Relaxed structures: Ni2GeSi

The outermost plane of Ge on both faces of a (100) film of Ni2GeSi was replaced by Pd, Sn or Pt. The film has 16 atoms in its cell. They relaxed, at the in-plane lattice that an earlier step gave it.

A (100) film of Ni2GeSi, about 9 Å thick, relaxed in LDA:
16
Lattice="4.4746 0 0 0 4.5608 0 0 0 20.6988" pbc="T T F"
Ge 1.445 1.88 6.354
Ni 0.585 4.098 6.801
Si 2.845 4.149 7.166
Ni 3.785 1.765 7.504
Ni 1.647 2.809 8.749
Si 0.815 0.535 8.773
Ge 3.838 2.83 9.575
Ni 2.938 0.547 9.758
Ni 0.701 4.233 10.941
Ge 1.601 1.951 11.123
Si 3.052 4.245 11.926
Ni 3.884 1.972 11.95
Ni 1.548 3.016 13.195
Si 0.608 0.632 13.533
Ni 2.822 0.683 13.897
Ge 3.682 2.901 14.345

A (100) film of Ni2GeSi, about 9 Å thick, with Pd for the outermost Ge, relaxed in LDA:
16
Lattice="4.4746 0 0 0 4.5608 0 0 0 20.9909" pbc="T T F"
Pd 1.521 1.584 6.663
Si 2.481 3.904 6.909
Ni 0.194 3.75 7.314
Ni 3.732 1.443 7.789
Si 1.06 0.596 8.847
Ni 1.853 2.866 8.985
Ge 4.032 2.84 9.609
Ni 3.026 0.546 9.99
Ni 0.788 4.235 11.001
Ge 1.795 1.941 11.382
Ni 4.09 1.915 12.006
Si 3.297 4.184 12.143
Ni 1.495 3.337 13.202
Ni 2.431 1.031 13.677
Si 0.244 0.877 14.082
Pd 3.758 3.197 14.328

A (100) film of Ni2GeSi, about 9 Å thick, with Sn for the outermost Ge, relaxed in LDA:
16
Lattice="4.4746 0 0 0 4.5608 0 0 0 20.9909" pbc="T T F"
Sn 1.443 1.845 6.16
Ni 0.579 4.089 6.963
Si 2.856 4.132 7.364
Ni 3.787 1.75 7.674
Si 0.818 0.542 8.918
Ni 1.645 2.806 8.895
Ge 3.842 2.826 9.724
Ni 2.928 0.543 9.899
Ni 0.69 4.238 11.092
Ge 1.605 1.954 11.267
Ni 3.883 1.975 12.096
Si 3.056 4.238 12.073
Ni 1.549 3.031 13.317
Si 0.619 0.649 13.626
Ni 2.817 0.691 14.028
Sn 3.68 2.935 14.831

A (100) film of Ni2GeSi, about 9 Å thick, with Pt for the outermost Ge, relaxed in LDA:
16
Lattice="4.4746 0 0 0 4.5608 0 0 0 20.9909" pbc="T T F"
Pt 1.516 1.583 6.68
Si 2.408 3.886 6.779
Ni 0.12 3.718 7.329
Ni 3.736 1.412 7.795
Si 1.095 0.595 8.836
Ni 1.9 2.929 8.959
Ge 4.07 2.821 9.61
Ni 3.054 0.554 10.003
Ni 0.817 4.227 10.988
Ge 1.833 1.96 11.381
Ni 4.137 1.851 12.032
Si 3.332 4.186 12.155
Ni 1.499 3.369 13.196
Ni 2.357 1.062 13.662
Si 0.171 0.895 14.212
Pt 3.753 3.198 14.311
